LaHfN2 (R-3m)

LaHfN2 was built from YHfN2 (R-3m) by replacing Y by La.

Method
Our DFT code relaxed the cell in r2SCAN, with our DFT code's soft PAW datasets, plane waves to 500 eV, Gaussian smearing of 0.1 eV. A copy was also relaxed with the hybrid HSE06 (our DFT code).

Computing times, on virtual CPUs of a shared AMD EPYC server
Method | k-points | One run
r2SCAN (our DFT code) | 13×13×13 | 47 s on 1 CPU
r2SCAN+SOC (our DFT code) | 13×13×13 | 1.8 min on 1 CPU
SCAN+rVV10 (VASP) | 13×13×13 | not given
HSE06 (our DFT code) | 11×11×11 | 24 s on 8 CPUs
One run is the wall time to compute the 4-atom cell from scratch, at fixed geometry with those k-points, plus any analysis of its bands, orbitals and charges, which differs between methods.

The plasma energy is the unscreened one, from the bands' slopes on the Fermi surface, which was sampled on a fine grid of its own, and not on the k-mesh. It is not the plasmon's energy, which is shifted by transitions between bands. Among metals that have been measured, Drude fits to optical data mostly come within 10% of such values for simple and noble metals. They are up to about 40% lower for transition metals and their compounds, and lower still for strongly correlated ones. The mean over directions is a root mean square. Spin-orbit coupling can matter with Hf: in tests on metals with 5d elements, it lowered the plasma energy by 5% typically and 17% at most. The resistivity is only the part that phonons cause in a perfect, ordered crystal, by the Boltzmann equation with harmonic phonons and no thermal expansion. In tests, half of 74 compounds measured 1.1 to 2 times r2SCAN's value, or 1.2 to 2.1 times PBEsol's, in part from their defects. A quarter measured more, carbides often several times as much, and a few about a third less than was computed. Spin-orbit coupling is left out, and can matter with Hf: in tests with Ta, W, Re, Ir and Pt, leaving it out put the resistivity 4 to 36% low. The mean over directions is the inverse of the mean conductivity, and is near a polycrystal's value. HSE06 tends to make a metal's bands too wide and its moments too large, so a GGA is often nearer to measurement.

Properties
Property | r2SCAN | HSE06
Formation energy (eV/atom) | −1.779 | −1.640
Volume per atom (Å³) | 14.31 | 14.23
Resistivity from phonons at 300 K (mean over directions), in μΩ cm | 21.6 | n/a
Drude plasma energy (mean over directions), in eV | 5.27 | n/a

It has no band gap in r2SCAN. It has none in HSE06 either. PBEsol in our DFT code disagrees on the resistivity from phonons at 300 K (mean over directions), giving 15.8 μΩ cm.

Stability
At 0 K, r2SCAN finds no imaginary vibration in a supercell of 500 atoms.

Structure
data_LaHfN2
_symmetry_space_group_name_H-M 'R-3m'
_symmetry_Int_Tables_number 166
_cell_length_a 3.34
_cell_length_b 3.34
_cell_length_c 17.773
_cell_angle_alpha 90
_cell_angle_beta 90
_cell_angle_gamma 120
loop_
_atom_site_label
_atom_site_fract_x
_atom_site_fract_y
_atom_site_fract_z
N1 0 0 0.2332
La1 0 0 0
Hf1 0 0 0.5